Relaxed structures: GaTaO4

One point defect at a time was put into GaTaO4: O vacancy (next to 2 Ga and 1 Ta); Ta-on-Ga antisite. The perfect cell has 48 atoms. Its lattice was held, and the atoms relaxed.

A neutral O vacancy (next to 2 Ga and 1 Ta) in GaTaO4 (I41md), 48-atom cell, relaxed in PBEsol:
47
Lattice="-6.5645 0 6.0511 6.5645 0 6.0511 0 6.5645 -6.0511" pbc="T T T"
O -0.027 5.31 -3.013
O -1.27 3.289 -1.508
O 1.326 3.339 -1.548
O 1.929 6.538 -1.436
O 4.636 6.538 -1.436
Ta 3.282 6.556 -0.112
Ga -0.005 3.331 -0.005
O -3.282 4.555 0.009
O 3.282 4.569 -0.008
O -0.003 5.275 0.042
Ta -3.282 6.467 0.017
O 0.024 1.366 0.065
Ta -0.017 0.029 1.457
Ga -3.282 3.224 1.47
O 1.311 3.336 1.533
O -4.576 6.488 1.526
O -1.989 6.488 1.526
O -1.33 3.336 1.575
Ga 3.282 3.383 1.564
Ga -3.282 0 3.041
O 0.002 1.319 3.025
O 3.282 2.038 3
O -3.282 2.072 3.029
Ta 0.02 3.312 2.956
O 0.027 5.31 3.038
Ga -3.282 5.764 3.027
O 3.282 4.64 3.105
Ta 3.282 3.185 4.419
Ga -0.029 0.031 4.543
O -1.326 3.339 4.503
O 1.27 3.289 4.543
O -4.575 0.078 4.594
O -1.989 0.078 4.594
Ta -3.282 3.107 4.623
O 3.282 2.001 6.036
Ga 0.005 3.331 6.046
O -0.024 1.366 6.116
O -3.282 2.001 6.136
O 0.003 5.275 6.094
Ta 0.017 0.029 7.508
O 2.008 0.031 7.578
O 4.557 0.031 7.578
O -1.311 3.336 7.584
O 1.33 3.336 7.626
Ta -0.02 3.312 9.007
O -0.002 1.319 9.076
Ga 0.029 0.031 10.594

A neutral Ta-on-Ga antisite in GaTaO4 (I41md), 48-atom cell, relaxed in HSE06:
{"group": "Fmm2", "cell": {"a": 13.118, "b": 13.118, "c": 12.092}, "sites": [["Ga", "4a", 0, 0, 0.3759], ["Ga", "8b", 0.25, 0.25, 0.1246], ["Ga", "8c", 0, 0.2447, 0.2508], ["Ga", "8d", 0.2423, 0, 0.499], ["O", "8c", 0, 0.1507, 0.3782], ["O", "8c", 0, 0.1515, 0.8793], ["O", "8c", 0, 0.1516, 0.1232], ["O", "8c", 0, 0.1526, 0.6279], ["O", "8d", 0.0964, 0, 0.2527], ["O", "8d", 0.0967, 0, 0.5047], ["O", "8d", 0.0995, 0, 0.751], ["O", "8d", 0.1128, 0, 0.0014], ["O", "16e", 0.1492, 0.25, 0.7534], ["O", "16e", 0.1516, 0.2498, 0.9997], ["O", "16e", 0.2475, 0.0987, 0.3735], ["O", "16e", 0.2479, 0.1011, 0.6294], ["Ta", "4a", 0, 0, 0.1141], ["Ta", "4a", 0, 0, 0.6281], ["Ta", "4a", 0, 0, 0.8907], ["Ta", "8b", 0.25, 0.25, 0.3687], ["Ta", "8c", 0, 0.2449, 0.4989], ["Ta", "8d", 0.243, 0, 0.2433]]}

A neutral Ta-on-Ga antisite in GaTaO4 (I41md), 48-atom cell, relaxed in PBEsol:
{"group": "Fmm2", "cell": {"a": 13.129, "b": 13.129, "c": 12.102}, "sites": [["Ga", "4a", 0, 0, 0.3776], ["Ga", "8b", 0.25, 0.25, 0.1244], ["Ga", "8c", 0, 0.2447, 0.2509], ["Ga", "8d", 0.243, 0, 0.4992], ["O", "8c", 0, 0.1504, 0.3782], ["O", "8c", 0, 0.1509, 0.1233], ["O", "8c", 0, 0.1512, 0.8784], ["O", "8c", 0, 0.1525, 0.6285], ["O", "8d", 0.0951, 0, 0.2526], ["O", "8d", 0.0968, 0, 0.5053], ["O", "8d", 0.1013, 0, 0.7522], ["O", "8d", 0.1096, 0, 0.0006], ["O", "16e", 0.1488, 0.2498, 0.7532], ["O", "16e", 0.1514, 0.2496, 0.9996], ["O", "16e", 0.2473, 0.0985, 0.3738], ["O", "16e", 0.2489, 0.1012, 0.6289], ["Ta", "4a", 0, 0, 0.1164], ["Ta", "4a", 0, 0, 0.6287], ["Ta", "4a", 0, 0, 0.8852], ["Ta", "8b", 0.25, 0.25, 0.3687], ["Ta", "8c", 0, 0.2445, 0.4991], ["Ta", "8d", 0.2424, 0, 0.2437]]}

A neutral Ta-on-Ga antisite in GaTaO4 (I41md), 48-atom cell, relaxed in r2SCAN:
{"group": "Fmm2", "cell": {"a": 13.119, "b": 13.119, "c": 12.102}, "sites": [["Ga", "4a", 0, 0, 0.3765], ["Ga", "8b", 0.25, 0.25, 0.1244], ["Ga", "8c", 0, 0.2448, 0.2509], ["Ga", "8d", 0.2425, 0, 0.4989], ["O", "8c", 0, 0.1504, 0.378], ["O", "8c", 0, 0.1513, 0.1237], ["O", "8c", 0, 0.1515, 0.8785], ["O", "8c", 0, 0.1526, 0.6284], ["O", "8d", 0.096, 0, 0.2532], ["O", "8d", 0.0969, 0, 0.5046], ["O", "8d", 0.1003, 0, 0.7514], ["O", "8d", 0.112, 0, 0.0011], ["O", "16e", 0.149, 0.25, 0.753], ["O", "16e", 0.1515, 0.2496, 0], ["O", "16e", 0.2474, 0.0986, 0.3739], ["O", "16e", 0.2483, 0.1013, 0.6288], ["Ta", "4a", 0, 0, 0.1152], ["Ta", "4a", 0, 0, 0.6282], ["Ta", "4a", 0, 0, 0.8889], ["Ta", "8b", 0.25, 0.25, 0.3686], ["Ta", "8c", 0, 0.2446, 0.499], ["Ta", "8d", 0.2428, 0, 0.2433]]}
